Relaxed structures: ZrNi4Sn

In ZrNi4Sn, every Ni atom was replaced by Co, Cu or Pt. Each began in the structure of ZrNi4Sn, and the atoms and the lattice relaxed within its symmetry.

ZrNi4Sn (F-43m), relaxed in BEEF-vdW (VASP):
{"group": "F-43m", "cell": {"a": 6.963}, "sites": [["Ni", "16e", 0.1254, 0.1254, 0.6254], ["Sn", "4c", 0.25, 0.25, 0.25], ["Zr", "4a", 0, 0, 0]]}

ZrNi4Sn (F-43m), relaxed in HSE06 (our DFT code):
{"group": "F-43m", "cell": {"a": 6.858}, "sites": [["Ni", "16e", 0.1255, 0.1255, 0.6255], ["Sn", "4c", 0.25, 0.25, 0.25], ["Zr", "4a", 0, 0, 0]]}

ZrCo4Sn (F-43m), spin-polarized, relaxed in PBEsol (our DFT code):
{"group": "F-43m", "cell": {"a": 6.805}, "sites": [["Co", "16e", 0.1246, 0.1246, 0.6246], ["Sn", "4c", 0.25, 0.25, 0.25], ["Zr", "4a", 0, 0, 0]]}

ZrCo4Sn (F-43m), spin-polarized, relaxed in HSE06 (our DFT code):
{"group": "F-43m", "cell": {"a": 7.068}, "sites": [["Co", "16e", 0.1279, 0.1279, 0.6279], ["Sn", "4c", 0.25, 0.25, 0.25], ["Zr", "4a", 0, 0, 0]]}

ZrCu4Sn (F-43m), unstable to distortion according to a learned potential, relaxed in PBEsol (our DFT code):
{"group": "F-43m", "cell": {"a": 7.037}, "sites": [["Cu", "16e", 0.1257, 0.1257, 0.6257], ["Sn", "4c", 0.25, 0.25, 0.25], ["Zr", "4a", 0, 0, 0]]}

ZrCu4Sn (F-43m), unstable to distortion according to a learned potential, relaxed in HSE06 (our DFT code):
{"group": "F-43m", "cell": {"a": 7.128}, "sites": [["Cu", "16e", 0.1258, 0.1258, 0.6258], ["Sn", "4c", 0.25, 0.25, 0.25], ["Zr", "4a", 0, 0, 0]]}

ZrPt4Sn (F-43m), unstable to distortion according to a learned potential, relaxed in PBEsol (our DFT code):
{"group": "F-43m", "cell": {"a": 7.464}, "sites": [["Pt", "16e", 0.1254, 0.1254, 0.6254], ["Sn", "4c", 0.25, 0.25, 0.25], ["Zr", "4a", 0, 0, 0]]}

ZrPt4Sn (F-43m), unstable to distortion according to a learned potential, relaxed in BEEF-vdW (VASP):
{"group": "F-43m", "cell": {"a": 7.593}, "sites": [["Pt", "16e", 0.1255, 0.1255, 0.6255], ["Sn", "4c", 0.25, 0.25, 0.25], ["Zr", "4a", 0, 0, 0]]}

ZrPt4Sn (F-43m), unstable to distortion according to a learned potential, relaxed in HSE06 (our DFT code):
{"group": "F-43m", "cell": {"a": 7.477}, "sites": [["Pt", "16e", 0.1255, 0.1255, 0.6255], ["Sn", "4c", 0.25, 0.25, 0.25], ["Zr", "4a", 0, 0, 0]]}

ZrPt4Sn (F-43m), unstable to distortion according to a learned potential, relaxed in LDA (SIESTA):
{"group": "F-43m", "cell": {"a": 7.42}, "sites": [["Pt", "16e", 0.1254, 0.1254, 0.6254], ["Sn", "4c", 0.25, 0.25, 0.25], ["Zr", "4a", 0, 0, 0]]}

ZrPt4Sn (F-43m), held on the lattice of ZrNi4Sn, relaxed in r2SCAN (our DFT code):
{"group": "F-43m", "cell": {"a": 6.866}, "sites": [["Pt", "16e", 0.1252, 0.1252, 0.6252], ["Sn", "4c", 0.25, 0.25, 0.25], ["Zr", "4a", 0, 0, 0]]}

ZrPt4Sn (F-43m), held on the lattice of ZrNi4Sn, relaxed in PBEsol (our DFT code):
{"group": "F-43m", "cell": {"a": 6.836}, "sites": [["Pt", "16e", 0.1252, 0.1252, 0.6252], ["Sn", "4c", 0.25, 0.25, 0.25], ["Zr", "4a", 0, 0, 0]]}

ZrPt4Sn (F-43m), held on the lattice of ZrNi4Sn, relaxed in HSE06 (our DFT code):
{"group": "F-43m", "cell": {"a": 6.858}, "sites": [["Pt", "16e", 0.1252, 0.1252, 0.6252], ["Sn", "4c", 0.25, 0.25, 0.25], ["Zr", "4a", 0, 0, 0]]}
